Relaxed structures: InSe

In InSe, every In atom was replaced by Al or Ga. Each began in the structure of InSe, and the atoms and the lattice relaxed within its symmetry.

InSe (C2/m), relaxed in r2SCAN+D3(BJ) (VASP):
{"group": "C2/m", "cell": {"a": 11.726, "b": 4.104, "c": 4.76, "beta": 110.28}, "sites": [["In", "4i", 0.1128, 0, 0.962], ["Se", "4i", 0.1581, 0.5, 0.6522]]}

InSe (C2/m), relaxed in rev-vdW-DF2 (VASP):
{"group": "C2/m", "cell": {"a": 11.898, "b": 4.158, "c": 4.612, "beta": 110.57}, "sites": [["In", "4i", 0.1143, 0, 0.9726], ["Se", "4i", 0.1547, 0.5, 0.6386]]}

InSe (C2/m), relaxed in LDA (GPAW):
{"group": "C2/m", "cell": {"a": 11.651, "b": 4.076, "c": 4.412, "beta": 110.68}, "sites": [["In", "4i", 0.1148, 0, 0.9801], ["Se", "4i", 0.1527, 0.5, 0.6325]]}

AlSe (C2/m), relaxed in rev-vdW-DF2 (VASP):
{"group": "C2/m", "cell": {"a": 10.336, "b": 3.78, "c": 5.504, "beta": 106.71}, "sites": [["Al", "4i", 0.1144, 0, 0.9486], ["Se", "4i", 0.1683, 0.5, 0.7033]]}

AlSe (C2/m), relaxed in LDA (CP2K):
{"group": "C2/m", "cell": {"a": 10.182, "b": 3.722, "c": 5.43, "beta": 106.68}, "sites": [["Al", "4i", 0.1147, 0, 0.9484], ["Se", "4i", 0.1684, 0.5, 0.7021]]}

GaSe (C2/m), relaxed in rev-vdW-DF2 (VASP):
{"group": "C2/m", "cell": {"a": 10.301, "b": 3.825, "c": 5.274, "beta": 106.63}, "sites": [["Ga", "4i", 0.1097, 0, 0.9492], ["Se", "4i", 0.1662, 0.5, 0.6936]]}

GaSe (C2/m), relaxed in LDA (CP2K) (doubtful: it relaxed to a cell whose proportions differ from the given one's by over 8%):
{"group": "C2/m", "cell": {"a": 10.171, "b": 3.771, "c": 5.073, "beta": 106.9}, "sites": [["Ga", "4i", 0.1094, 0, 0.9493], ["Se", "4i", 0.1652, 0.5, 0.6877]]}
